Relaxed structures: K2ZrWO6

Shear strain was applied to K2ZrWO6 between [110] and [001]. The strain is the decrease of the right angle between them, in hundredths of a radian. Indices refer to the conventional cell of the ordered crystal (P4/mmm). Only the atoms relaxed in the strained cells.

K2ZrWO6 (P4/mmm), +1.5% shear strain between [110] and [001], relaxed in r2SCAN (VASP):
{"group": "C2/m", "cell": {"a": 5.705, "b": 5.705, "c": 8.188, "beta": 90.86}, "sites": [["K", "4i", 0.0004, 0.5, 0.7414], ["O", "4e", 0.25, 0.25, 0], ["O", "4f", 0.25, 0.25, 0.5], ["O", "4i", 0.0018, 0, 0.2275], ["W", "2a", 0, 0, 0], ["Zr", "2c", 0, 0, 0.5]]}

K2ZrWO6 (P4/mmm), +1.5% shear strain between [110] and [001], relaxed in PBEsol (VASP):
{"group": "C2/m", "cell": {"a": 5.692, "b": 5.691, "c": 8.158, "beta": 90.86}, "sites": [["K", "4i", 0.0005, 0.5, 0.7421], ["O", "4e", 0.25, 0.25, 0], ["O", "4f", 0.25, 0.25, 0.5], ["O", "4i", 0.0018, 0, 0.229], ["W", "2a", 0, 0, 0], ["Zr", "2c", 0, 0, 0.5]]}

K2ZrWO6 (P4/mmm), +3% shear strain between [110] and [001], relaxed in r2SCAN (VASP):
{"group": "C2/m", "cell": {"a": 5.705, "b": 5.705, "c": 8.188, "beta": 91.72}, "sites": [["K", "4i", 0.0009, 0.5, 0.7413], ["O", "4e", 0.25, 0.25, 0], ["O", "4f", 0.25, 0.25, 0.5], ["O", "4i", 0.0036, 0, 0.2275], ["W", "2a", 0, 0, 0], ["Zr", "2c", 0, 0, 0.5]]}

K2ZrWO6 (P4/mmm), +3% shear strain between [110] and [001], relaxed in PBEsol (VASP):
{"group": "C2/m", "cell": {"a": 5.692, "b": 5.691, "c": 8.159, "beta": 91.72}, "sites": [["K", "4i", 0.001, 0.5, 0.742], ["O", "4e", 0.25, 0.25, 0], ["O", "4f", 0.25, 0.25, 0.5], ["O", "4i", 0.0036, 0, 0.229], ["W", "2a", 0, 0, 0], ["Zr", "2c", 0, 0, 0.5]]}

K2ZrWO6 (P4/mmm), +4.5% shear strain between [110] and [001], relaxed in r2SCAN (VASP):
{"group": "C2/m", "cell": {"a": 5.706, "b": 5.705, "c": 8.19, "beta": 92.58}, "sites": [["K", "4i", 0.0013, 0.5, 0.7413], ["O", "4e", 0.25, 0.25, 0], ["O", "4f", 0.25, 0.25, 0.5], ["O", "4i", 0.0054, 0, 0.2275], ["W", "2a", 0, 0, 0], ["Zr", "2c", 0, 0, 0.5]]}

K2ZrWO6 (P4/mmm), +4.5% shear strain between [110] and [001], relaxed in PBEsol (VASP):
{"group": "C2/m", "cell": {"a": 5.693, "b": 5.691, "c": 8.16, "beta": 92.58}, "sites": [["K", "4i", 0.0015, 0.5, 0.742], ["O", "4e", 0.25, 0.25, 0], ["O", "4f", 0.25, 0.25, 0.5], ["O", "4i", 0.0054, 0, 0.229], ["W", "2a", 0, 0, 0], ["Zr", "2c", 0, 0, 0.5]]}
